Relaxed structures: HfNbMn2

In HfNbMn2, every Hf atom was replaced by Sc, Ti, Zr or Ta. Each began in the structure of HfNbMn2, and the atoms and the lattice relaxed within its symmetry.

HfNbMn2 (P4/mmm), spin-polarized, relaxed in BEEF-vdW (VASP):
{"group": "P4/mmm", "cell": {"a": 3.109, "c": 6.238}, "sites": [["Hf", "1a", 0, 0, 0], ["Mn", "2h", 0.5, 0.5, 0.2617], ["Nb", "1b", 0, 0, 0.5]]}

HfNbMn2 (P4/mmm), spin-polarized, relaxed in rev-vdW-DF2 (VASP):
{"group": "P4/mmm", "cell": {"a": 3.089, "c": 6.189}, "sites": [["Hf", "1a", 0, 0, 0], ["Mn", "2h", 0.5, 0.5, 0.2602], ["Nb", "1b", 0, 0, 0.5]]}

HfNbMn2 (P4/mmm), spin-polarized, relaxed in r2SCAN+rVV10 (our DFT code):
{"group": "P4/mmm", "cell": {"a": 3.085, "c": 6.199}, "sites": [["Hf", "1a", 0, 0, 0], ["Mn", "2h", 0.5, 0.5, 0.2617], ["Nb", "1b", 0, 0, 0.5]]}

HfNbMn2 (P4/mmm), spin-polarized, relaxed in vdW-DF (SIESTA):
{"group": "P4/mmm", "cell": {"a": 3.141, "c": 6.306}, "sites": [["Hf", "1a", 0, 0, 0], ["Mn", "2h", 0.5, 0.5, 0.2616], ["Nb", "1b", 0, 0, 0.5]]}

ScNbMn2 (P4/mmm), spin-polarized, relaxed in r2SCAN (our DFT code):
{"group": "P4/mmm", "cell": {"a": 3.262, "c": 6.634}, "sites": [["Mn", "2h", 0.5, 0.5, 0.29], ["Nb", "1b", 0, 0, 0.5], ["Sc", "1a", 0, 0, 0]]}

ScNbMn2 (P4/mmm), spin-polarized, relaxed in rev-vdW-DF2 (VASP):
{"group": "P4/mmm", "cell": {"a": 3.08, "c": 6.275}, "sites": [["Mn", "2h", 0.5, 0.5, 0.2716], ["Nb", "1b", 0, 0, 0.5], ["Sc", "1a", 0, 0, 0]]}

ScNbMn2 (P4/mmm), spin-polarized, relaxed in r2SCAN+rVV10 (our DFT code):
{"group": "P4/mmm", "cell": {"a": 3.245, "c": 6.589}, "sites": [["Mn", "2h", 0.5, 0.5, 0.289], ["Nb", "1b", 0, 0, 0.5], ["Sc", "1a", 0, 0, 0]]}

TiNbMn2 (P4/mmm), spin-polarized, relaxed in r2SCAN (our DFT code):
{"group": "P4/mmm", "cell": {"a": 3.018, "c": 6.027}, "sites": [["Mn", "2h", 0.5, 0.5, 0.2487], ["Nb", "1b", 0, 0, 0.5], ["Ti", "1a", 0, 0, 0]]}

TiNbMn2 (P4/mmm), spin-polarized, relaxed in rev-vdW-DF2 (VASP):
{"group": "P4/mmm", "cell": {"a": 3.01, "c": 5.991}, "sites": [["Mn", "2h", 0.5, 0.5, 0.2464], ["Nb", "1b", 0, 0, 0.5], ["Ti", "1a", 0, 0, 0]]}

TiNbMn2 (P4/mmm), spin-polarized, relaxed in r2SCAN+rVV10 (our DFT code):
{"group": "P4/mmm", "cell": {"a": 3.01, "c": 6.008}, "sites": [["Mn", "2h", 0.5, 0.5, 0.2485], ["Nb", "1b", 0, 0, 0.5], ["Ti", "1a", 0, 0, 0]]}

ZrNbMn2 (P4/mmm), spin-polarized, relaxed in r2SCAN (our DFT code):
{"group": "P4/mmm", "cell": {"a": 3.109, "c": 6.262}, "sites": [["Mn", "2h", 0.5, 0.5, 0.2645], ["Nb", "1b", 0, 0, 0.5], ["Zr", "1a", 0, 0, 0]]}

ZrNbMn2 (P4/mmm), spin-polarized, relaxed in rev-vdW-DF2 (VASP):
{"group": "P4/mmm", "cell": {"a": 3.101, "c": 6.231}, "sites": [["Mn", "2h", 0.5, 0.5, 0.2625], ["Nb", "1b", 0, 0, 0.5], ["Zr", "1a", 0, 0, 0]]}

ZrNbMn2 (P4/mmm), spin-polarized, relaxed in r2SCAN+rVV10 (our DFT code):
{"group": "P4/mmm", "cell": {"a": 3.101, "c": 6.242}, "sites": [["Mn", "2h", 0.5, 0.5, 0.2642], ["Nb", "1b", 0, 0, 0.5], ["Zr", "1a", 0, 0, 0]]}

TaNbMn2 (P4/mmm), relaxed in PBEsol (our DFT code):
{"group": "P4/mmm", "cell": {"a": 3.026, "c": 6.056}, "sites": [["Mn", "2h", 0.5, 0.5, 0.2498], ["Nb", "1b", 0, 0, 0.5], ["Ta", "1a", 0, 0, 0]]}

TaNbMn2 (P4/mmm), relaxed in BEEF-vdW (VASP):
{"group": "P4/mmm", "cell": {"a": 3.065, "c": 6.132}, "sites": [["Mn", "2h", 0.5, 0.5, 0.25], ["Nb", "1b", 0, 0, 0.5], ["Ta", "1a", 0, 0, 0]]}

TaNbMn2 (P4/mmm), relaxed in rev-vdW-DF2 (VASP):
{"group": "P4/mmm", "cell": {"a": 3.046, "c": 6.097}, "sites": [["Mn", "2h", 0.5, 0.5, 0.2489], ["Nb", "1b", 0, 0, 0.5], ["Ta", "1a", 0, 0, 0]]}

TaNbMn2 (P4/mmm), relaxed in r2SCAN+rVV10 (our DFT code):
{"group": "P4/mmm", "cell": {"a": 3.041, "c": 6.079}, "sites": [["Mn", "2h", 0.5, 0.5, 0.2495], ["Nb", "1b", 0, 0, 0.5], ["Ta", "1a", 0, 0, 0]]}

TaNbMn2 (P4/mmm), relaxed in vdW-DF (SIESTA):
{"group": "P4/mmm", "cell": {"a": 3.094, "c": 6.187}, "sites": [["Mn", "2h", 0.5, 0.5, 0.2494], ["Nb", "1b", 0, 0, 0.5], ["Ta", "1a", 0, 0, 0]]}

TaNbMn2 (P4/mmm), held on the lattice of HfNbMn2, relaxed in r2SCAN (our DFT code):
{"group": "P4/mmm", "cell": {"a": 3.094, "c": 6.219}, "sites": [["Mn", "2h", 0.5, 0.5, 0.2493], ["Nb", "1b", 0, 0, 0.5], ["Ta", "1a", 0, 0, 0]]}

TaNbMn2 (P4/mmm), held on the lattice of HfNbMn2, relaxed in PBEsol (our DFT code):
{"group": "P4/mmm", "cell": {"a": 3.068, "c": 6.155}, "sites": [["Mn", "2h", 0.5, 0.5, 0.2495], ["Nb", "1b", 0, 0, 0.5], ["Ta", "1a", 0, 0, 0]]}

TaNbMn2 (P4/mmm), held on the lattice of HfNbMn2, relaxed in rev-vdW-DF2 (VASP):
{"group": "P4/mmm", "cell": {"a": 3.089, "c": 6.189}, "sites": [["Mn", "2h", 0.5, 0.5, 0.2487], ["Nb", "1b", 0, 0, 0.5], ["Ta", "1a", 0, 0, 0]]}

TaNbMn2 (P4/mmm), held on the lattice of HfNbMn2, relaxed in r2SCAN+rVV10 (our DFT code):
{"group": "P4/mmm", "cell": {"a": 3.085, "c": 6.199}, "sites": [["Mn", "2h", 0.5, 0.5, 0.2492], ["Nb", "1b", 0, 0, 0.5], ["Ta", "1a", 0, 0, 0]]}
